Hf6VAs2 (P-62m)

The starting structure is a calculated one from the Open Quantum Materials Database.

How was it computed?
We optimised the atoms and lattice with plane-wave r2SCAN in our DFT code, keeping the symmetry. We then ran the hybrid HSE06 (our DFT code) on the result. For comparison we relaxed it with PBEsol (our DFT code).

Computing times, on virtual CPUs of a shared AMD EPYC server
Method | k-points | One run
r2SCAN (our DFT code) | 5×5×9 | 76 s on 1 CPU
r2SCAN (GPAW) | 5×5×9 | not given
PBEsol (our DFT code) | 5×5×9 | 52 s on 1 CPU
TASK (VASP) | 5×5×9 | not given
r2SCAN+SOC (our DFT code) | 5×5×9 | 91 s on 2 CPUs
HISS (our DFT code) | 5×5×9 | 2.8 min on 8 CPUs
HSE06 (our DFT code) | 5×5×9 | 81 s on 8 CPUs
PBEsol+DMFT (w2dynamics) | 10×6×6 | not given
One run is the wall time to compute the 9-atom cell from scratch, at fixed geometry with those k-points, plus any analysis of its bands, orbitals and charges, which differs between methods. DMFT's k-points and times are for primitive cells, which can have fewer atoms, and one run covers its bands and all the iterations of its loop.

HSE06 tends to make a metal's bands too wide and its moments too large, so a GGA is often nearer to measurement. The density of states is a broadened average over interpolated bands, and can be 20% or more from the value at the Fermi level itself.

What does the calculation predict?
Property | r2SCAN | HSE06 | PBEsol
Formation energy (eV/atom) | −0.564 | n/a | −0.544
Volume per atom (Å³) | 19.21 | n/a | 18.71
Bulk modulus (GPa) | n/a | n/a | 136
Density of states at E_F (states/eV per atom) | 0.69 | 0.57 | 0.67
Shear modulus (GPa) | n/a | n/a | 63

It has no band gap in r2SCAN, and the states at the Fermi level are mainly Hf d. It has none in HISS or HSE06 either. Dynamical mean-field theory (PBEsol+DMFT in w2dynamics; U = 4.9 eV and J = 0.64 eV on V d; a static U of 2 eV on As p) describes the paramagnet at 600 K. Such results depend on U and J, and some true Mott insulators stay metals. The paramagnet is a Fermi liquid. It has a mass enhancement of 1.1 and no large unscreened d moment.

What is known of its stability?
At 0 K, PBEsol finds no imaginary vibration at the zone centre.

Where are the atoms?
The crystal is hexagonal (P-62m). Its primitive cell in JSON:
{"lattice_angstrom": [[7.3629, 0.0, 0.0], [-3.6814, 6.3764, 0.0], [0.0, 0.0, 3.6821]], "species": ["V", "As", "As", "Hf", "Hf", "Hf", "Hf", "Hf", "Hf"], "fractional": [[0.0, 0.0, 0.0], [0.3333, 0.6667, 0.5], [0.6667, 0.3333, 0.5], [0.4096, 0.0, 0.0], [0.5904, 0.5904, 0.0], [0.0, 0.4096, 0.0], [0.7503, 0.0, 0.5], [0.2497, 0.2497, 0.5], [0.0, 0.7503, 0.5]]}